Computed properties of CdMg3S2Te2 (Pm)

This crystal was modelled from CdZn3S2Te2 (Pm; itself made from ZnS by substitution) by replacing Zn by Mg.

Method
We optimised the atoms and lattice with plane-wave HSE06 in our DFT code, keeping the symmetry. We then ran GLLB-SC (GPAW) on the result. For comparison we relaxed it with r2SCAN (our DFT code) and the machine-learned potential PET-MAD-S 1.6.

Computing times, on virtual CPUs of a shared AMD EPYC server
Method | k-points | One run
HSE06 (our DFT code) | 3×6×3 | 86 s on 2 CPUs
r2SCAN (our DFT code) | 4×7×4 | 1.8 min on 1 CPU
GLLB-SC (GPAW) | 4×7×4 | not given
LMBJ (VASP) | 4×7×4 | not given
B1WC (VASP) | 3×4×3 | not given
PET-MAD-S 1.6 | n/a | under 1 s on 1 CPU
One run is the wall time to compute the 8-atom cell from scratch, at fixed geometry with those k-points, plus any analysis of its bands, orbitals and charges, which differs between methods. Semilocal runs correct the energies, forces and stresses of HSE06 (our DFT code) and B1WC (VASP) for a coarse k-mesh, and a single run's time leaves them out.

Spin-orbit coupling is left out of the properties listed below, though the crystal holds Te. The formation energy's elemental references include the S8 molecule.

Properties
Property | Method and value
Band gap (eV) | HSE06 gives 1.85, r2SCAN gives 1.48, GLLB-SC gives 2.15
Formation energy (eV/atom) | HSE06 gives −1.078, r2SCAN gives −1.119, PET-MAD-S 1.6 gives −1.138
Volume per atom (Å³) | HSE06 gives 28.45, r2SCAN gives 28.45, PET-MAD-S 1.6 gives 28.36
Bulk modulus (GPa) | PET-MAD-S 1.6 gives 44
Harmonic-mean electron mass (m_e) | r2SCAN gives 0.222, GLLB-SC gives 0.242
Harmonic-mean hole mass (m_e) | r2SCAN gives 0.47

In HSE06 the gap is direct. PBEsol in our DFT code disagrees on the band gap, giving 0.90 eV.

Stability
At 0 K, HSE06 finds no imaginary vibration at the zone centre.

Structure
The crystal is monoclinic (Pm). Its primitive cell in extended XYZ format, in Å:
8
Lattice="7.4985 0 0.0132 0 4.3116 0 -2.4871 0 7.0354" pbc="T T T"
S 2.538 0 6.12
S 3.738 2.156 2.693
Mg 4.807 0 7.004
Mg 2.708 0 3.592
Mg 6.066 2.156 3.438
Cd 3.882 2.156 0.054
Te 0.062 0 2.667
Te -1.25 2.156 6.151

Cd has 3 S at 2.63 to 2.64 and 1 Te at 2.81 Å.